Computed properties of SnGeSi8 (P1)

SnGeSi8 was modelled from GeSi4 (C2; itself made from Si by substitution) by replacing 50% of the Ge by Sn in an ordered pattern.

How was it computed?
PBEsol: plane-wave DFT (our DFT code), gave the structure
HSE06@PBE: hybrid DFT (GPAW), at the PBEsol geometry

Computing times, on virtual CPUs of a shared Intel Xeon (Granite Rapids) server
Method | k-points | One run
PBEsol (our DFT code) | 6×6×6 | 3.5 min on 1 CPU
r2SCAN (VASP) | 6×6×6 | not given
HSE06@PBE (GPAW) | 3×3×3 | not given
One run is the wall time to compute the 10-atom cell from scratch, at fixed geometry with those k-points, plus any analysis of its bands, orbitals and charges, which differs between methods.

The HSE06@PBE k-mesh misses a band edge, which was reached by a step of 0.47 eV along the PBEsol bands.

Where are the atoms?
{"space_group": "P1 (No. 1)", "abc_angstrom": [5.563, 6.804, 6.806], "angles": [80.42, 65.89, 65.87], "sites": [["Si", "1a", 0.0872, 0.3819, 0.2093], ["Si", "1a", 0.8679, 0.015, 0.9959], ["Si", "1a", 0.8518, 0.9041, 0.6938], ["Si", "1a", 0.7281, 0.5988, 0.7798], ["Si", "1a", 0.6509, 0.4962, 0.5041], ["Si", "1a", 0.507, 0.1991, 0.5956], ["Si", "1a", 0.4444, 0.1039, 0.3057], ["Si", "1a", 0.3096, 0.8052, 0.4195], ["Sn", "1a", 0.2488, 0.7011, 0.1011], ["Ge", "1a", 0.0544, 0.2946, 0.8951]]}

What is known of its stability?
At 0 K, PBEsol finds no imaginary vibration at the zone centre. In PBEsol it is unstable against its elements.

What does the calculation predict?
Property | Method and value
Band gap (eV) | PBEsol gives 0.44, HSE06@PBE gives 1.08
Formation energy (eV/atom) | PBEsol gives 0.042
Volume per atom (Å³) | PBEsol gives 21.46
Bulk modulus (GPa) | PBEsol gives 84

In PBEsol the gap is indirect; the valence edge is mainly Si p; the conduction edge is mainly Si p and Si s. The tight-binding model GFN1-xTB has no result, as it failed a test of convergence.